Relaxed structures: SrCa2O3

In SrCa2O3, one O atom in 12 (next to 3 Ca and 3 Sr) was replaced by S, Se or Br. All runs used one cell of 24 atoms, in which the atoms and the lattice relaxed.

S substituting for O (next to 3 Ca and 3 Sr) in SrCa2O3 (P-3m1), 1 in 12, relaxed in r2SCAN (VASP):
{"group": "P3m1", "cell": {"a": 7.085, "c": 8.702}, "sites": [["Ca", "1a", 0, 0, 0.3419], ["Ca", "1b", "1/3", "2/3", 0.6631], ["Ca", "3d", 0.0011, 0.5005, 0.3402], ["Ca", "3d", 0.3519, 0.1759, 0.6498], ["O", "1b", "1/3", "2/3", 0.1893], ["O", "1c", "2/3", "1/3", 0.4946], ["O", "3d", 0.1681, 0.3363, 0.495], ["O", "3d", 0.3353, 0.1676, 0.1812], ["O", "3d", 0.5004, 0.0008, 0.8192], ["S", "1a", 0, 0, 0.8188], ["Sr", "1c", "2/3", "1/3", 0.9956], ["Sr", "3d", 0.1742, 0.3484, 0.0136]]}

S substituting for O (next to 3 Ca and 3 Sr) in SrCa2O3 (P-3m1), 1 in 12, relaxed in PBEsol (VASP):
{"group": "P3m1", "cell": {"a": 7.034, "c": 8.639}, "sites": [["Ca", "1a", 0, 0, 0.3422], ["Ca", "1b", "1/3", "2/3", 0.6634], ["Ca", "3d", 0.0012, 0.5006, 0.3403], ["Ca", "3d", 0.3519, 0.176, 0.6499], ["O", "1b", "1/3", "2/3", 0.1896], ["O", "1c", "2/3", "1/3", 0.4945], ["O", "3d", 0.1681, 0.3362, 0.495], ["O", "3d", 0.3351, 0.1676, 0.181], ["O", "3d", 0.5004, 0.0007, 0.8191], ["S", "1a", 0, 0, 0.8184], ["Sr", "1c", "2/3", "1/3", 0.9956], ["Sr", "3d", 0.174, 0.3481, 0.0136]]}

Se substituting for O (next to 3 Ca and 3 Sr) in SrCa2O3 (P-3m1), 1 in 12, relaxed in r2SCAN (VASP):
{"group": "P3m1", "cell": {"a": 7.119, "c": 8.747}, "sites": [["Ca", "1a", 0, 0, 0.3428], ["Ca", "1b", "1/3", "2/3", 0.6643], ["Ca", "3d", 0.0014, 0.5007, 0.3403], ["Ca", "3d", 0.3565, 0.1782, 0.6473], ["O", "1b", "1/3", "2/3", 0.1915], ["O", "1c", "2/3", "1/3", 0.4928], ["O", "3d", 0.1685, 0.3371, 0.4933], ["O", "3d", 0.3357, 0.1679, 0.1816], ["O", "3d", 0.5006, 0.0013, 0.8186], ["Se", "1a", 0, 0, 0.8185], ["Sr", "1c", "2/3", "1/3", 0.9941], ["Sr", "3d", 0.1758, 0.3515, 0.0175]]}

Se substituting for O (next to 3 Ca and 3 Sr) in SrCa2O3 (P-3m1), 1 in 12, relaxed in PBEsol (VASP):
{"group": "P3m1", "cell": {"a": 7.068, "c": 8.684}, "sites": [["Ca", "1a", 0, 0, 0.3431], ["Ca", "1b", "1/3", "2/3", 0.6648], ["Ca", "3d", 0.0016, 0.5008, 0.3405], ["Ca", "3d", 0.3567, 0.1784, 0.6473], ["O", "1b", "1/3", "2/3", 0.1919], ["O", "1c", "2/3", "1/3", 0.4927], ["O", "3d", 0.1685, 0.3369, 0.4933], ["O", "3d", 0.3355, 0.1678, 0.1813], ["O", "3d", 0.5006, 0.0013, 0.8184], ["Se", "1a", 0, 0, 0.818], ["Sr", "1c", "2/3", "1/3", 0.994], ["Sr", "3d", 0.1756, 0.3512, 0.0177]]}

Br substituting for O (next to 3 Ca and 3 Sr) in SrCa2O3 (P-3m1), 1 in 12, relaxed in r2SCAN (VASP):
{"group": "P3m1", "cell": {"a": 7.083, "c": 8.749}, "sites": [["Br", "1a", 0, 0, 0.8154], ["Ca", "1a", 0, 0, 0.3413], ["Ca", "1b", "1/3", "2/3", 0.6649], ["Ca", "3d", 0.0013, 0.5007, 0.3392], ["Ca", "3d", 0.3608, 0.1804, 0.6437], ["O", "1b", "1/3", "2/3", 0.1935], ["O", "1c", "2/3", "1/3", 0.4911], ["O", "3d", 0.1667, 0.3334, 0.4983], ["O", "3d", 0.3339, 0.167, 0.182], ["O", "3d", 0.5014, 0.0028, 0.8168], ["Sr", "1c", "2/3", "1/3", 0.9953], ["Sr", "3d", 0.1769, 0.3538, 0.0195]]}

Br substituting for O (next to 3 Ca and 3 Sr) in SrCa2O3 (P-3m1), 1 in 12, relaxed in PBEsol (VASP):
{"group": "P3m1", "cell": {"a": 7.032, "c": 8.683}, "sites": [["Br", "1a", 0, 0, 0.8151], ["Ca", "1a", 0, 0, 0.3416], ["Ca", "1b", "1/3", "2/3", 0.6652], ["Ca", "3d", 0.0014, 0.5007, 0.3393], ["Ca", "3d", 0.3609, 0.1804, 0.6437], ["O", "1b", "1/3", "2/3", 0.1933], ["O", "1c", "2/3", "1/3", 0.4911], ["O", "3d", 0.1667, 0.3333, 0.4983], ["O", "3d", 0.3337, 0.1669, 0.1818], ["O", "3d", 0.5013, 0.0027, 0.817], ["Sr", "1c", "2/3", "1/3", 0.9951], ["Sr", "3d", 0.1767, 0.3533, 0.0195]]}
